Relaxed structures: ScAuAg2

In ScAuAg2, every Sc atom was replaced by Ti, Zr or Hf. Each began in the structure of ScAuAg2, and the atoms and the lattice relaxed within its symmetry.

ScAuAg2 (I4/mmm), relaxed in optB88-vdW (VASP):
{"group": "I4/mmm", "cell": {"a": 4.126, "c": 8.545}, "sites": [["Ag", "4d", 0, 0.5, 0.25], ["Au", "2b", 0, 0, 0.5], ["Sc", "2a", 0, 0, 0]]}

ScAuAg2 (I4/mmm), relaxed in MS-B86bl (VASP):
{"group": "I4/mmm", "cell": {"a": 4.104, "c": 8.492}, "sites": [["Ag", "4d", 0, 0.5, 0.25], ["Au", "2b", 0, 0, 0.5], ["Sc", "2a", 0, 0, 0]]}

ScAuAg2 (I4/mmm), relaxed in rSCAN (VASP):
{"group": "I4/mmm", "cell": {"a": 4.101, "c": 8.537}, "sites": [["Ag", "4d", 0, 0.5, 0.25], ["Au", "2b", 0, 0, 0.5], ["Sc", "2a", 0, 0, 0]]}

ScAuAg2 (I4/mmm), relaxed in HSE06 (our DFT code):
{"group": "I4/mmm", "cell": {"a": 4.12, "c": 8.549}, "sites": [["Ag", "4d", 0, 0.5, 0.25], ["Au", "2b", 0, 0, 0.5], ["Sc", "2a", 0, 0, 0]]}

ScAuAg2 (I4/mmm), relaxed in HISS (our DFT code):
{"group": "I4/mmm", "cell": {"a": 4.112, "c": 8.573}, "sites": [["Ag", "4d", 0, 0.5, 0.25], ["Au", "2b", 0, 0, 0.5], ["Sc", "2a", 0, 0, 0]]}

TiAuAg2 (I4/mmm), spin-polarized, relaxed in optB88-vdW (VASP):
{"group": "I4/mmm", "cell": {"a": 4.098, "c": 8.187}, "sites": [["Ag", "4d", 0, 0.5, 0.25], ["Au", "2b", 0, 0, 0.5], ["Ti", "2a", 0, 0, 0]]}

TiAuAg2 (I4/mmm), spin-polarized, relaxed in rSCAN (VASP) (doubtful):
{"group": "I4/mmm", "cell": {"a": 3.99, "c": 8.596}, "sites": [["Ag", "4d", 0, 0.5, 0.25], ["Au", "2b", 0, 0, 0.5], ["Ti", "2a", 0, 0, 0]]}

TiAuAg2 (I4/mmm), spin-polarized, relaxed in HSE06 (our DFT code) (doubtful):
{"group": "I4/mmm", "cell": {"a": 3.968, "c": 8.969}, "sites": [["Ag", "4d", 0, 0.5, 0.25], ["Au", "2b", 0, 0, 0.5], ["Ti", "2a", 0, 0, 0]]}

TiAuAg2 (I4/mmm), spin-polarized, relaxed in HISS (our DFT code) (doubtful):
{"group": "I4/mmm", "cell": {"a": 3.995, "c": 9.019}, "sites": [["Ag", "4d", 0, 0.5, 0.25], ["Au", "2b", 0, 0, 0.5], ["Ti", "2a", 0, 0, 0]]}

ZrAuAg2 (I4/mmm), relaxed in optB88-vdW (VASP):
{"group": "I4/mmm", "cell": {"a": 4.268, "c": 8.132}, "sites": [["Ag", "4d", 0, 0.5, 0.25], ["Au", "2b", 0, 0, 0.5], ["Zr", "2a", 0, 0, 0]]}

ZrAuAg2 (I4/mmm), relaxed in rSCAN (VASP):
{"group": "I4/mmm", "cell": {"a": 4.235, "c": 8.126}, "sites": [["Ag", "4d", 0, 0.5, 0.25], ["Au", "2b", 0, 0, 0.5], ["Zr", "2a", 0, 0, 0]]}

ZrAuAg2 (I4/mmm), relaxed in HSE06 (our DFT code):
{"group": "I4/mmm", "cell": {"a": 4.216, "c": 8.234}, "sites": [["Ag", "4d", 0, 0.5, 0.25], ["Au", "2b", 0, 0, 0.5], ["Zr", "2a", 0, 0, 0]]}

ZrAuAg2 (I4/mmm), relaxed in HISS (our DFT code):
{"group": "I4/mmm", "cell": {"a": 4.195, "c": 8.298}, "sites": [["Ag", "4d", 0, 0.5, 0.25], ["Au", "2b", 0, 0, 0.5], ["Zr", "2a", 0, 0, 0]]}

HfAuAg2 (I4/mmm), relaxed in optB88-vdW (VASP):
{"group": "I4/mmm", "cell": {"a": 4.19, "c": 8.301}, "sites": [["Ag", "4d", 0, 0.5, 0.25], ["Au", "2b", 0, 0, 0.5], ["Hf", "2a", 0, 0, 0]]}

HfAuAg2 (I4/mmm), relaxed in MS-B86bl (VASP):
{"group": "I4/mmm", "cell": {"a": 4.15, "c": 8.22}, "sites": [["Ag", "4d", 0, 0.5, 0.25], ["Au", "2b", 0, 0, 0.5], ["Hf", "2a", 0, 0, 0]]}

HfAuAg2 (I4/mmm), relaxed in rSCAN (VASP):
{"group": "I4/mmm", "cell": {"a": 4.156, "c": 8.276}, "sites": [["Ag", "4d", 0, 0.5, 0.25], ["Au", "2b", 0, 0, 0.5], ["Hf", "2a", 0, 0, 0]]}

HfAuAg2 (I4/mmm), relaxed in HSE06 (our DFT code):
{"group": "I4/mmm", "cell": {"a": 4.182, "c": 8.279}, "sites": [["Ag", "4d", 0, 0.5, 0.25], ["Au", "2b", 0, 0, 0.5], ["Hf", "2a", 0, 0, 0]]}

HfAuAg2 (I4/mmm), relaxed in HISS (our DFT code):
{"group": "I4/mmm", "cell": {"a": 4.166, "c": 8.314}, "sites": [["Ag", "4d", 0, 0.5, 0.25], ["Au", "2b", 0, 0, 0.5], ["Hf", "2a", 0, 0, 0]]}

TiAuAg2 (I4/mmm), held on the lattice of ScAuAg2, spin-polarized, relaxed in PBEsol (our DFT code):
{"group": "I4/mmm", "cell": {"a": 4.074, "c": 8.382}, "sites": [["Ag", "4d", 0, 0.5, 0.25], ["Au", "2b", 0, 0, 0.5], ["Ti", "2a", 0, 0, 0]]}

TiAuAg2 (I4/mmm), held on the lattice of ScAuAg2, spin-polarized, relaxed in optB88-vdW (VASP):
{"group": "I4/mmm", "cell": {"a": 4.126, "c": 8.545}, "sites": [["Ag", "4d", 0, 0.5, 0.25], ["Au", "2b", 0, 0, 0.5], ["Ti", "2a", 0, 0, 0]]}

TiAuAg2 (I4/mmm), held on the lattice of ScAuAg2, spin-polarized, relaxed in rSCAN (VASP):
{"group": "I4/mmm", "cell": {"a": 4.101, "c": 8.537}, "sites": [["Ag", "4d", 0, 0.5, 0.25], ["Au", "2b", 0, 0, 0.5], ["Ti", "2a", 0, 0, 0]]}

TiAuAg2 (I4/mmm), held on the lattice of ScAuAg2, spin-polarized, relaxed in HSE06 (our DFT code) (doubtful):
{"group": "I4/mmm", "cell": {"a": 4.12, "c": 8.549}, "sites": [["Ag", "4d", 0, 0.5, 0.25], ["Au", "2b", 0, 0, 0.5], ["Ti", "2a", 0, 0, 0]]}

TiAuAg2 (I4/mmm), held on the lattice of ScAuAg2, spin-polarized, relaxed in HISS (our DFT code) (doubtful):
{"group": "I4/mmm", "cell": {"a": 4.112, "c": 8.573}, "sites": [["Ag", "4d", 0, 0.5, 0.25], ["Au", "2b", 0, 0, 0.5], ["Ti", "2a", 0, 0, 0]]}
